Relaxed structures: CuInAl4O8

One point defect at a time was put into CuInAl4O8: Al-on-In antisite; Cu-on-In antisite. The perfect cell has 56 atoms. Its lattice was held, and the atoms relaxed.

CuInAl4O8 (F-43m), relaxed in PBEsol:
{"group": "F-43m", "cell": {"a": 8.227}, "sites": [["Al", "16e", 0.1284, 0.1284, 0.1284], ["Cu", "4b", 0, 0, 0.5], ["In", "4d", 0.25, 0.25, 0.75], ["O", "16e", 0.107, 0.107, 0.893], ["O", "16e", 0.1411, 0.1411, 0.3589]]}

CuInAl4O8 (F-43m), relaxed in r2SCAN+rVV10:
{"group": "F-43m", "cell": {"a": 8.202}, "sites": [["Al", "16e", 0.1284, 0.1284, 0.1284], ["Cu", "4b", 0, 0, 0.5], ["In", "4d", 0.25, 0.25, 0.75], ["O", "16e", 0.107, 0.107, 0.893], ["O", "16e", 0.1415, 0.1415, 0.3585]]}

A neutral Al-on-In antisite in CuInAl4O8 (F-43m), 56-atom cell, relaxed in r2SCAN:
{"group": "P-43m", "cell": {"a": 8.219}, "sites": [["Al", "1b", 0.5, 0.5, 0.5], ["Al", "4e", 0.1228, 0.1228, 0.8772], ["Al", "12i", 0.1248, 0.3812, 0.6188], ["Cu", "4e", 0.2472, 0.2472, 0.2472], ["In", "3d", 0, 0, 0.5], ["O", "4e", 0.1078, 0.1078, 0.1078], ["O", "4e", 0.3711, 0.3711, 0.6289], ["O", "12i", 0.1075, 0.391, 0.391], ["O", "12i", 0.1464, 0.1464, 0.6408]]}

A neutral Al-on-In antisite in CuInAl4O8 (F-43m), 56-atom cell, relaxed in PBEsol:
{"group": "P-43m", "cell": {"a": 8.227}, "sites": [["Al", "1b", 0.5, 0.5, 0.5], ["Al", "4e", 0.1229, 0.1229, 0.8771], ["Al", "12i", 0.1249, 0.381, 0.619], ["Cu", "4e", 0.2472, 0.2472, 0.2472], ["In", "3d", 0, 0, 0.5], ["O", "4e", 0.1083, 0.1083, 0.1083], ["O", "4e", 0.3709, 0.3709, 0.6291], ["O", "12i", 0.1081, 0.3904, 0.3904], ["O", "12i", 0.1463, 0.1463, 0.6409]]}

A neutral Al-on-In antisite in CuInAl4O8 (F-43m), 56-atom cell, relaxed in r2SCAN+rVV10:
{"group": "P-43m", "cell": {"a": 8.202}, "sites": [["Al", "1b", 0.5, 0.5, 0.5], ["Al", "4e", 0.1229, 0.1229, 0.8771], ["Al", "12i", 0.1249, 0.3811, 0.6189], ["Cu", "4e", 0.2473, 0.2473, 0.2473], ["In", "3d", 0, 0, 0.5], ["O", "4e", 0.1079, 0.1079, 0.1079], ["O", "4e", 0.3711, 0.3711, 0.6289], ["O", "12i", 0.1077, 0.3908, 0.3908], ["O", "12i", 0.1463, 0.1463, 0.6407]]}

A neutral Cu-on-In antisite in CuInAl4O8 (F-43m), 56-atom cell, spin-polarized, relaxed in r2SCAN:
{"group": "P-43m", "cell": {"a": 8.219}, "sites": [["Al", "4e", 0.1232, 0.1232, 0.8768], ["Al", "12i", 0.1279, 0.3798, 0.6202], ["Cu", "1b", 0.5, 0.5, 0.5], ["Cu", "4e", 0.2505, 0.2505, 0.2505], ["In", "3d", 0, 0, 0.5], ["O", "4e", 0.1094, 0.1094, 0.1094], ["O", "4e", 0.3577, 0.3577, 0.6423], ["O", "12i", 0.1066, 0.39, 0.39], ["O", "12i", 0.1421, 0.1421, 0.6433]]}

A neutral Cu-on-In antisite in CuInAl4O8 (F-43m), 56-atom cell, spin-polarized, relaxed in PBEsol:
{"group": "P-43m", "cell": {"a": 8.227}, "sites": [["Al", "4e", 0.1229, 0.1229, 0.8771], ["Al", "12i", 0.1279, 0.3798, 0.6202], ["Cu", "1b", 0.5, 0.5, 0.5], ["Cu", "4e", 0.2516, 0.2516, 0.2516], ["In", "3d", 0, 0, 0.5], ["O", "4e", 0.1098, 0.1098, 0.1098], ["O", "4e", 0.3585, 0.3585, 0.6415], ["O", "12i", 0.107, 0.3895, 0.3895], ["O", "12i", 0.1423, 0.1423, 0.6431]]}

A neutral Cu-on-In antisite in CuInAl4O8 (F-43m), 56-atom cell, spin-polarized, relaxed in r2SCAN+rVV10:
{"group": "P-43m", "cell": {"a": 8.202}, "sites": [["Al", "4e", 0.1232, 0.1232, 0.8768], ["Al", "12i", 0.1279, 0.3798, 0.6202], ["Cu", "1b", 0.5, 0.5, 0.5], ["Cu", "4e", 0.2505, 0.2505, 0.2505], ["In", "3d", 0, 0, 0.5], ["O", "4e", 0.1095, 0.1095, 0.1095], ["O", "4e", 0.358, 0.358, 0.642], ["O", "12i", 0.1067, 0.3898, 0.3898], ["O", "12i", 0.1422, 0.1422, 0.6433]]}
